Relaxed structures: Cu3AuIn5Sn3

In Cu3AuIn5Sn3, every Cu atom was replaced by Co, Ni, Pd or Ag. Each began in the structure of Cu3AuIn5Sn3, and the atoms and the lattice relaxed within its symmetry.

Co3AuIn5Sn3 (Cm), relaxed in PBEsol:
{"group": "Cm", "cell": {"a": 8.782, "b": 8.818, "c": 7.576, "beta": 125.02}, "sites": [["Au", "2a", 0.3718, 0.5, 0.2485], ["Co", "2a", 0.3836, 0, 0.2555], ["Co", "4b", 0.3725, 0.2452, 0.7458], ["In", "2a", 0.0068, 0, 0.9901], ["In", "2a", 0.2514, 0.5, 0.5164], ["In", "2a", 0.2577, 0, 0.5005], ["In", "4b", 0.2444, 0.2407, 0.9933], ["Sn", "2a", 0.4801, 0, 0.9858], ["Sn", "4b", 0.0073, 0.2623, 0.5124]]}

Co3AuIn5Sn3 (Cm), relaxed in HSE06:
{"group": "Cm", "cell": {"a": 8.803, "b": 8.844, "c": 7.599, "beta": 124.85}, "sites": [["Au", "2a", 0.3719, 0.5, 0.2492], ["Co", "2a", 0.3839, 0, 0.2559], ["Co", "4b", 0.3724, 0.2453, 0.7454], ["In", "2a", 0.0077, 0, 0.9897], ["In", "2a", 0.2504, 0.5, 0.5169], ["In", "2a", 0.2587, 0, 0.5017], ["In", "4b", 0.2442, 0.2407, 0.9928], ["Sn", "2a", 0.4788, 0, 0.9845], ["Sn", "4b", 0.0077, 0.2628, 0.5128]]}

Ni3AuIn5Sn3 (Cm), relaxed in PBEsol:
{"group": "Cm", "cell": {"a": 8.849, "b": 8.864, "c": 7.617, "beta": 125.25}, "sites": [["Au", "2a", 0.3725, 0.5, 0.2489], ["In", "2a", 0.0055, 0, 0.9919], ["In", "2a", 0.2507, 0.5, 0.515], ["In", "2a", 0.258, 0, 0.5009], ["In", "4b", 0.2448, 0.2414, 0.9928], ["Ni", "2a", 0.381, 0, 0.253], ["Ni", "4b", 0.3734, 0.2462, 0.7477], ["Sn", "2a", 0.4845, 0, 0.9891], ["Sn", "4b", 0.0057, 0.2599, 0.5101]]}

Ni3AuIn5Sn3 (Cm), relaxed in HSE06:
{"group": "Cm", "cell": {"a": 8.888, "b": 8.896, "c": 7.65, "beta": 125.31}, "sites": [["Au", "2a", 0.1272, 0, 0.7501], ["In", "2a", 0.2412, 0.5, 0.4987], ["In", "2a", 0.2496, 0, 0.4845], ["In", "2a", 0.4949, 0.5, 0.0077], ["In", "4b", 0.2554, 0.2587, 0.0078], ["Ni", "2a", 0.1188, 0.5, 0.747], ["Ni", "4b", 0.1269, 0.2539, 0.253], ["Sn", "2a", 0.0153, 0.5, 0.011], ["Sn", "4b", 0.4942, 0.2402, 0.4897]]}

Pd3AuIn5Sn3 (Cm), relaxed in PBEsol:
{"group": "Cm", "cell": {"a": 9.1, "b": 9.119, "c": 7.854, "beta": 125.28}, "sites": [["Au", "2a", 0.1266, 0, 0.7513], ["In", "2a", 0.2472, 0.5, 0.5011], ["In", "2a", 0.2486, 0, 0.4906], ["In", "2a", 0.4974, 0.5, 0.0043], ["In", "4b", 0.2523, 0.2543, 0.0032], ["Pd", "2a", 0.122, 0.5, 0.7487], ["Pd", "4b", 0.1256, 0.252, 0.2506], ["Sn", "2a", 0.0072, 0.5, 0.0051], ["Sn", "4b", 0.4976, 0.2455, 0.4956]]}

Pd3AuIn5Sn3 (Cm), relaxed in HSE06:
{"group": "Cm", "cell": {"a": 9.162, "b": 9.174, "c": 7.895, "beta": 125.38}, "sites": [["Au", "2a", 0.1266, 0, 0.7513], ["In", "2a", 0.2465, 0.5, 0.5005], ["In", "2a", 0.2491, 0, 0.4908], ["In", "2a", 0.4976, 0.5, 0.0042], ["In", "4b", 0.2525, 0.2545, 0.0037], ["Pd", "2a", 0.1224, 0.5, 0.7491], ["Pd", "4b", 0.1254, 0.252, 0.2503], ["Sn", "2a", 0.007, 0.5, 0.0049], ["Sn", "4b", 0.4976, 0.2455, 0.4956]]}

Ag3AuIn5Sn3 (Cm), relaxed in PBEsol:
{"group": "Cm", "cell": {"a": 9.315, "b": 9.309, "c": 8.09, "beta": 125.14}, "sites": [["Ag", "2a", 0.1242, 0.5, 0.7502], ["Ag", "4b", 0.1248, 0.2509, 0.2493], ["Au", "2a", 0.1261, 0, 0.7512], ["In", "2a", 0.2477, 0, 0.496], ["In", "2a", 0.2524, 0.5, 0.5044], ["In", "2a", 0.4998, 0.5, 0.0003], ["In", "4b", 0.2501, 0.2503, 0.9998], ["Sn", "2a", 0.4999, 0, 0.9996], ["Sn", "4b", 0.0001, 0.25, 0.5]]}

Ag3AuIn5Sn3 (Cm), relaxed in HSE06:
{"group": "Cm", "cell": {"a": 9.407, "b": 9.397, "c": 8.18, "beta": 125.08}, "sites": [["Ag", "2a", 0.1261, 0, 0.7499], ["Ag", "4b", 0.1245, 0.2511, 0.2495], ["Au", "2a", 0.1251, 0.5, 0.7512], ["In", "2a", 0.2496, 0, 0.4969], ["In", "2a", 0.2517, 0.5, 0.5051], ["In", "2a", 0.4999, 0.5, 0.9999], ["In", "4b", 0.2492, 0.2502, 0.999], ["Sn", "2a", 0.4999, 0, 0.999], ["Sn", "4b", 0.0001, 0.2504, 0.5006]]}

Pd3AuIn5Sn3 (Cm), held on the lattice of Cu3AuIn5Sn3, relaxed in r2SCAN:
{"group": "Cm", "cell": {"a": 9.053, "b": 9.065, "c": 7.859, "beta": 125.12}, "sites": [["Au", "2a", 0.125, 0.5, 0.7518], ["In", "2a", 0.0064, 0, 0.0042], ["In", "2a", 0.2422, 0, 0.4905], ["In", "2a", 0.2542, 0.5, 0.5011], ["In", "4b", 0.2513, 0.2457, 0.0035], ["Pd", "2a", 0.1269, 0, 0.7492], ["Pd", "4b", 0.1247, 0.252, 0.25], ["Sn", "2a", 0.4978, 0, 0.0048], ["Sn", "4b", 0.4978, 0.2542, 0.4957]]}

Pd3AuIn5Sn3 (Cm), held on the lattice of Cu3AuIn5Sn3, relaxed in PBEsol:
{"group": "Cm", "cell": {"a": 9.005, "b": 9.016, "c": 7.816, "beta": 125.15}, "sites": [["Au", "2a", 0.1247, 0.5, 0.7514], ["In", "2a", 0.0065, 0, 0.0042], ["In", "2a", 0.2424, 0, 0.4905], ["In", "2a", 0.2542, 0.5, 0.5015], ["In", "4b", 0.2511, 0.2459, 0.0033], ["Pd", "2a", 0.127, 0, 0.7489], ["Pd", "4b", 0.1248, 0.2521, 0.2504], ["Sn", "2a", 0.4979, 0, 0.005], ["Sn", "4b", 0.4978, 0.2544, 0.4956]]}

Pd3AuIn5Sn3 (Cm), held on the lattice of Cu3AuIn5Sn3, relaxed in HSE06:
{"group": "Cm", "cell": {"a": 9.094, "b": 9.102, "c": 7.893, "beta": 125.04}, "sites": [["Au", "2a", 0.1245, 0.5, 0.7514], ["In", "2a", 0.0061, 0, 0.0041], ["In", "2a", 0.2421, 0, 0.4905], ["In", "2a", 0.2543, 0.5, 0.5008], ["In", "4b", 0.2516, 0.2456, 0.0038], ["Pd", "2a", 0.1271, 0, 0.7493], ["Pd", "4b", 0.1248, 0.2521, 0.2502], ["Sn", "2a", 0.4977, 0, 0.005], ["Sn", "4b", 0.4976, 0.2544, 0.4955]]}
